Relaxed structures: TiVS3

Films of TiVS3 were cut with (010) or (100) faces. Each has the bulk's composition, and bare surfaces. Indices refer to the conventional cell of the ordered crystal (P21/m). The in-plane lattice was held at the bulk's, and all atoms relaxed.

TiVS3 (P21/m), relaxed in PBEsol:
{"group": "P2_1/m", "cell": {"a": 5.912, "b": 3.231, "c": 8.478, "beta": 104.58}, "sites": [["S", "2e", 0.0073, 0.25, 0.3157], ["S", "2e", 0.2367, 0.25, 0.0057], ["S", "2e", 0.4812, 0.25, 0.6765], ["Ti", "2e", 0.2345, 0.75, 0.4955], ["V", "2e", 0.381, 0.75, 0.8665]]}

The (010) surface of TiVS3 (P21/m), 9.7 Å film, relaxed in r2SCAN:
30
Lattice="8.5675 -0.0042 0 -1.5047 5.8321 0 0 0 21.0794" pbc="T T F"
S 5.497 0.351 5.927
S 7.44 4.015 6.196
S 2.108 3.131 6.272
Ti 3.709 1.546 6.77
V 6.705 2.093 6.892
V 0.162 3.505 7.975
Ti 3.074 4.455 8.043
S 2.635 0.029 8.072
S -0.256 1.279 8.114
S 5.005 2.91 8.148
V 6.826 2.232 9.548
S 4.31 5.788 9.629
S 1.993 3.071 9.697
S -1.08 4.388 9.702
Ti 3.857 1.341 9.769
Ti 3.207 4.489 11.31
S 8.144 1.441 11.377
S 5.071 2.759 11.382
S 2.754 0.042 11.45
V 0.238 3.597 11.531
S 2.059 2.919 12.931
Ti 3.99 1.374 13.036
S 7.32 4.55 12.965
S 4.429 5.801 13.007
V 6.902 2.324 13.105
V 0.359 3.736 14.188
Ti 3.355 4.284 14.309
S 4.956 2.698 14.807
S -0.376 1.814 14.883
S 1.567 5.478 15.152

The (010) surface of TiVS3 (P21/m), 9.7 Å film, relaxed in PBEsol:
30
Lattice="8.4779 -0.0018 0 -1.4873 5.7223 0 0 0 21.0794" pbc="T T F"
S 5.449 0.259 6.018
S 7.362 3.904 6.281
S 2.046 3.051 6.357
Ti 3.685 1.513 6.833
V 6.646 1.982 6.96
S 2.576 0.036 8.135
V 0.201 3.467 8.079
Ti 3.066 4.387 8.07
S -0.22 1.248 8.214
S 4.989 2.863 8.192
V 6.762 2.194 9.65
S 1.952 2.99 9.705
S -1.128 4.362 9.71
S 4.302 5.691 9.662
Ti 3.822 1.333 9.796
Ti 3.17 4.389 11.283
S 2.69 0.031 11.418
S 8.12 1.36 11.369
S 5.04 2.732 11.374
V 0.23 3.528 11.429
S 2.003 2.859 12.888
S 7.212 4.474 12.865
S 4.416 5.686 12.944
Ti 3.926 1.335 13.009
V 6.791 2.255 13.001
V 0.345 3.74 14.119
Ti 3.307 4.209 14.247
S 4.946 2.671 14.723
S -0.37 1.818 14.798
S 1.542 5.463 15.062

The (100) surface of TiVS3 (P21/m), 11.4 Å film, spin-polarized, relaxed in r2SCAN (doubtful):
20
Lattice="8.5675 0.0004 0 -0.0002 3.3245 0 0 0 24.2302" pbc="T T F"
S 6.3 2.495 6.317
S 1.028 2.494 6.732
V 8.121 0.833 6.949
Ti 5.501 0.832 7.916
S 4.214 2.495 9.071
S 7.461 0.832 9.198
Ti 6.213 2.495 10.459
S 1.828 0.832 10.629
V 3.275 2.495 11.391
S 5.103 0.832 11.916
S 7.97 2.495 12.314
V 1.23 0.832 12.839
S 2.677 2.495 13.601
Ti 6.86 0.832 13.771
S 5.612 2.495 15.033
S 0.291 0.832 15.159
Ti 7.572 2.495 16.314
V 4.952 2.495 17.282
S 3.477 0.832 17.498
S 6.772 0.832 17.913

The (100) surface of TiVS3 (P21/m), 11.4 Å film, spin-polarized, relaxed in PBEsol:
20
Lattice="8.4779 0.0004 0 -0.0002 3.2311 0 0 0 24.2302" pbc="T T F"
S 6.3 2.425 6.491
S 1.038 2.424 7.034
V 8.001 0.809 7.182
Ti 5.446 0.809 8.089
S 4.166 2.425 9.243
S 7.384 0.809 9.366
S 1.776 0.809 10.59
Ti 6.138 2.425 10.681
V 3.159 2.424 11.429
S 4.908 0.809 12.014
S 8.028 2.425 12.217
V 1.299 0.809 12.801
Ti 6.798 0.809 13.549
S 2.682 2.424 13.64
S 5.552 2.425 14.865
S 0.292 0.809 14.987
Ti 7.49 2.425 16.141
V 4.936 2.425 17.048
S 3.42 0.809 17.196
S 6.637 0.809 17.739
